Relaxed structures: Ga4TeSe2S

In Ga4TeSe2S, every Ga atom was replaced by Al or In. Each began in the structure of Ga4TeSe2S, and the atoms and the lattice relaxed within its symmetry.

Ga4TeSe2S (P3m1), relaxed in PBE+D3(BJ) (VASP):
{"group": "P3m1", "cell": {"a": 3.812, "c": 15.84}, "sites": [["Ga", "1a", 0, 0, 0.4283], ["Ga", "1a", 0, 0, 0.5819], ["Ga", "1b", "1/3", "2/3", 0.0786], ["Ga", "1b", "1/3", "2/3", 0.9239], ["S", "1a", 0, 0, 0.141], ["Se", "1a", 0, 0, 0.851], ["Se", "1c", "2/3", "1/3", 0.6555], ["Te", "1c", "2/3", "1/3", 0.3398]]}

Al4TeSe2S (P3m1), held on the lattice of Ga4TeSe2S, relaxed in PBE+D3(BJ) (VASP):
{"group": "P3m1", "cell": {"a": 3.813, "c": 15.845}, "sites": [["Al", "1a", 0, 0, 0.4259], ["Al", "1a", 0, 0, 0.5864], ["Al", "1b", "1/3", "2/3", 0.0817], ["Al", "1b", "1/3", "2/3", 0.9208], ["S", "1a", 0, 0, 0.1404], ["Se", "1a", 0, 0, 0.8499], ["Se", "1c", "2/3", "1/3", 0.6575], ["Te", "1c", "2/3", "1/3", 0.3374]]}
